Relaxed structures: Al4SbAs3

One point defect at a time was put into Al4SbAs3: Al-on-As antisite; Sb vacancy. The perfect cell has 32 atoms. Its lattice was held, and the atoms relaxed.

A neutral Al-on-As antisite in Al4SbAs3 (P-43m), 32-atom cell, spin-polarized, relaxed in PBE (VASP):
{"group": "I-42m", "cell": {"a": 11.718, "c": 11.718}, "sites": [["Al", "2a", 0, 0, 0], ["Al", "8i", 0.1182, 0.1182, 0.1458], ["Al", "8i", 0.1234, 0.1234, 0.6252], ["Al", "16j", 0.1172, 0.3775, 0.8722], ["As", "2b", 0, 0, 0.5], ["As", "4c", 0, 0.5, 0], ["As", "16j", 0.0008, 0.2534, 0.7426], ["Sb", "8i", 0.2426, 0.2426, 0.0011]]}

A neutral Sb vacancy in Al4SbAs3 (P-43m), 32-atom cell, spin-polarized, relaxed in PBE (VASP):
{"group": "I-43m", "cell": {"a": 11.718}, "sites": [["Al", "8c", 0.113, 0.113, 0.113], ["Al", "24g", 0.1303, 0.3681, 0.3681], ["As", "24g", 0.0004, 0.2452, 0.7548], ["Sb", "6b", 0, 0, 0.5]]}
